Trigonal CoAg2Al2 from first principles

The starting structure is that of Al (Fm-3m), with 2/5 of the Al replaced by Ag and 1/5 of the Al replaced by Co in one ordered arrangement.

We optimised the atoms and lattice with plane-wave PBE in VASP, keeping the symmetry. We then ran LAK (VASP) on the result.

Computing times, on virtual CPUs of a shared server
Method | k-points | One run
PBE (VASP) | 14×14×14 | 4 min on 4 CPUs
LAK (VASP) | 14×14×14 | 26 min on 8 CPUs
One run is the wall time to compute the 5-atom cell from scratch, at fixed geometry with those k-points, plus any analysis of its bands, orbitals and charges, which differs between methods.

The density of states is a broadened average over interpolated bands, and can be 20% or more from the value at the Fermi level itself. The spins were started parallel.

The crystal is trigonal (R-3m). Its primitive cell in extended XYZ format, in Å:
5
Lattice="2.8626 0 0 -1.4313 -2.4791 0 0 1.6527 -10.7361" pbc="T T T"
Al 0 -1.653 -1.815
Al 1.431 0.826 -8.921
Co 0 0 0
Ag 1.431 -0.826 -4.12
Ag 0 0 -6.616

Method | Formation energy (eV/atom) | Spin moment per atom (μB) | Volume per atom (Å³) | Density of states within 0.4 eV of E_F (states/eV per atom)
PBE | −0.128 | 0.10 | 15.24 | 0.53
LAK | n/a | 0.23 | n/a | 0.43

It has no band gap in PBE.